Relaxed structures: Hf2MoPd

In Hf2MoPd, a fraction x of the Mo atoms was replaced by W. Every composition used one cell of 12 atoms with 3 of these sites, and the atoms and the lattice relaxed.

Hf2MoPd (Cmmm), relaxed in r2SCAN (our DFT code):
{"group": "Cmmm", "cell": {"a": 4.7, "b": 4.702, "c": 6.539}, "sites": [["Hf", "4k", 0, 0, 0.2414], ["Mo", "2b", 0, 0.5, 0], ["Pd", "2c", 0, 0.5, 0.5]]}

Hf2MoPd (started in Cmmm), relaxed in PBEsol (our DFT code) (doubtful: it relaxed to a cell whose proportions differ from the given one's by over 8%):
{"group": "P4/mmm", "cell": {"a": 3.3, "c": 6.481}, "sites": [["Hf", "2g", 0, 0, 0.242], ["Mo", "1c", 0.5, 0.5, 0], ["Pd", "1d", 0.5, 0.5, 0.5]]}

Hf2MoPd (started in Cmmm), relaxed in vdW-DF3-opt2 (Quantum ESPRESSO):
{"group": "P4/mmm", "cell": {"a": 3.315, "c": 6.517}, "sites": [["Hf", "2g", 0, 0, 0.2414], ["Mo", "1c", 0.5, 0.5, 0], ["Pd", "1d", 0.5, 0.5, 0.5]]}

Hf2MoPd (Cmmm), relaxed in r2SCAN+SOC (our DFT code):
{"group": "Cmmm", "cell": {"a": 4.697, "b": 4.7, "c": 6.536}, "sites": [["Hf", "4k", 0, 0, 0.2416], ["Mo", "2b", 0, 0.5, 0], ["Pd", "2c", 0, 0.5, 0.5]]}

Hf2MoPd (Cmmm), relaxed in HSE06 (our DFT code):
{"group": "Cmmm", "cell": {"a": 4.703, "b": 4.714, "c": 6.555}, "sites": [["Hf", "4k", 0, 0, 0.2396], ["Mo", "2b", 0, 0.5, 0], ["Pd", "2c", 0, 0.5, 0.5]]}

Hf6Mo2WPd3 (Cmmm), relaxed in PBEsol (our DFT code) (doubtful: it relaxed to a cell whose proportions differ from the given one's by over 8%):
{"group": "Cmmm", "cell": {"a": 4.665, "b": 13.999, "c": 6.498}, "sites": [["Hf", "4k", 0, 0, 0.2429], ["Hf", "8n", 0, 0.3329, 0.2421], ["Mo", "4i", 0, 0.1661, 0], ["Pd", "2c", 0, 0.5, 0.5], ["Pd", "4j", 0, 0.1666, 0.5], ["W", "2b", 0, 0.5, 0]]}

Hf6Mo2WPd3 (Cmmm), relaxed in vdW-DF3-opt2 (Quantum ESPRESSO):
{"group": "Cmmm", "cell": {"a": 4.688, "b": 14.065, "c": 6.535}, "sites": [["Hf", "4k", 0, 0, 0.2422], ["Hf", "8n", 0, 0.3329, 0.2416], ["Mo", "4i", 0, 0.1662, 0], ["Pd", "2c", 0, 0.5, 0.5], ["Pd", "4j", 0, 0.1664, 0.5], ["W", "2b", 0, 0.5, 0]]}

Hf6Mo2WPd3 (Cmmm), relaxed in r2SCAN+SOC (our DFT code):
{"group": "Cmmm", "cell": {"a": 4.694, "b": 14.095, "c": 6.555}, "sites": [["Hf", "4k", 0, 0, 0.2426], ["Hf", "8n", 0, 0.3329, 0.2418], ["Mo", "4i", 0, 0.166, 0], ["Pd", "2c", 0, 0.5, 0.5], ["Pd", "4j", 0, 0.1666, 0.5], ["W", "2b", 0, 0.5, 0]]}

Hf6Mo2WPd3 (Cmmm), relaxed in HSE06 (our DFT code):
{"group": "Cmmm", "cell": {"a": 4.704, "b": 14.137, "c": 6.57}, "sites": [["Hf", "4k", 0, 0, 0.2409], ["Hf", "8n", 0, 0.3328, 0.24], ["Mo", "4i", 0, 0.166, 0], ["Pd", "2c", 0, 0.5, 0.5], ["Pd", "4j", 0, 0.1666, 0.5], ["W", "2b", 0, 0.5, 0]]}

Hf6MoW2Pd3 (Cmmm), relaxed in PBEsol (our DFT code) (doubtful: it relaxed to a cell whose proportions differ from the given one's by over 8%):
{"group": "Cmmm", "cell": {"a": 4.662, "b": 13.991, "c": 6.52}, "sites": [["Hf", "4l", 0, 0.5, 0.2422], ["Hf", "8n", 0, 0.1661, 0.2431], ["Mo", "2a", 0, 0, 0], ["Pd", "2d", 0, 0, 0.5], ["Pd", "4j", 0, 0.3332, 0.5], ["W", "4i", 0, 0.3326, 0]]}

Hf2WPd (Cmmm), relaxed in r2SCAN (our DFT code):
{"group": "Cmmm", "cell": {"a": 4.689, "b": 4.693, "c": 6.599}, "sites": [["Hf", "4k", 0, 0, 0.2428], ["Pd", "2c", 0, 0.5, 0.5], ["W", "2b", 0, 0.5, 0]]}

Hf2WPd (Cmmm), relaxed in HSE06 (our DFT code):
{"group": "Cmmm", "cell": {"a": 4.702, "b": 4.705, "c": 6.606}, "sites": [["Hf", "4k", 0, 0, 0.2417], ["Pd", "2c", 0, 0.5, 0.5], ["W", "2b", 0, 0.5, 0]]}
